Relaxed structures: HfNbO4

In HfNbO4, every Nb atom was replaced by V, Ta or W. Each began in the structure of HfNbO4, and the atoms and the lattice relaxed within its symmetry.

HfNbO4 (P-421m), relaxed in mBEEF (VASP):
{"group": "P-42_1m", "cell": {"a": 4.801, "c": 6.294}, "sites": [["Hf", "2c", 0, 0.5, 0.122], ["Nb", "2c", 0, 0.5, 0.6183], ["O", "4e", 0.1943, 0.6943, 0.8726], ["O", "4e", 0.1949, 0.6949, 0.3817]]}

HfVO4 (P-421m), spin-polarized, relaxed in r2SCAN (VASP):
{"group": "P-42_1m", "cell": {"a": 4.666, "c": 6.099}, "sites": [["Hf", "2c", 0, 0.5, 0.1286], ["O", "4e", 0.1908, 0.6908, 0.862], ["O", "4e", 0.2036, 0.7036, 0.3937], ["V", "2c", 0, 0.5, 0.6159]]}

HfVO4 (P-421m), spin-polarized, relaxed in mBEEF (VASP):
{"group": "P-42_1m", "cell": {"a": 4.655, "c": 6.134}, "sites": [["Hf", "2c", 0, 0.5, 0.1346], ["O", "4e", 0.1904, 0.6904, 0.867], ["O", "4e", 0.2099, 0.7099, 0.3881], ["V", "2c", 0, 0.5, 0.6255]]}

HfTaO4 (P-421m), relaxed in PBEsol (GPAW):
{"group": "P-42_1m", "cell": {"a": 4.855, "c": 6.191}, "sites": [["Hf", "2c", 0, 0.5, 0.1267], ["O", "4e", 0.1984, 0.6984, 0.8679], ["O", "4e", 0.2045, 0.7045, 0.3877], ["Ta", "2c", 0, 0.5, 0.6257]]}

HfTaO4 (P-421m), relaxed in mBEEF (VASP):
{"group": "P-42_1m", "cell": {"a": 4.844, "c": 6.145}, "sites": [["Hf", "2c", 0, 0.5, 0.1264], ["O", "4e", 0.1992, 0.6992, 0.8701], ["O", "4e", 0.2052, 0.7052, 0.3865], ["Ta", "2c", 0, 0.5, 0.6266]]}

HfWO4 (P-421m), relaxed in r2SCAN (VASP):
{"group": "P-42_1m", "cell": {"a": 4.898, "c": 5.938}, "sites": [["Hf", "2c", 0, 0.5, 0.1373], ["O", "4e", 0.2022, 0.7022, 0.8743], ["O", "4e", 0.2227, 0.7227, 0.4004], ["W", "2c", 0, 0.5, 0.6254]]}

HfWO4 (P-421m), relaxed in PBEsol (GPAW):
{"group": "P-42_1m", "cell": {"a": 4.884, "c": 5.955}, "sites": [["Hf", "2c", 0, 0.5, 0.133], ["O", "4e", 0.2011, 0.7011, 0.8684], ["O", "4e", 0.2187, 0.7187, 0.4031], ["W", "2c", 0, 0.5, 0.622]]}

HfWO4 (P-421m), relaxed in mBEEF (VASP):
{"group": "P-42_1m", "cell": {"a": 4.888, "c": 5.902}, "sites": [["Hf", "2c", 0, 0.5, 0.1358], ["O", "4e", 0.2017, 0.7017, 0.8732], ["O", "4e", 0.223, 0.723, 0.4017], ["W", "2c", 0, 0.5, 0.6236]]}

HfVO4 (P-421m), held on the lattice of HfNbO4, spin-polarized, relaxed in r2SCAN (VASP):
{"group": "P-42_1m", "cell": {"a": 4.81, "c": 6.303}, "sites": [["Hf", "2c", 0, 0.5, 0.1128], ["O", "4e", 0.1922, 0.6922, 0.8643], ["O", "4e", 0.1961, 0.6961, 0.3972], ["V", "2c", 0, 0.5, 0.5996]]}

HfVO4 (P-421m), held on the lattice of HfNbO4, spin-polarized, relaxed in PBEsol (GPAW):
{"group": "P-42_1m", "cell": {"a": 4.821, "c": 6.252}, "sites": [["Hf", "2c", 0, 0.5, 0.1214], ["O", "4e", 0.1906, 0.6906, 0.8614], ["O", "4e", 0.1971, 0.6971, 0.3956], ["V", "2c", 0, 0.5, 0.6078]]}
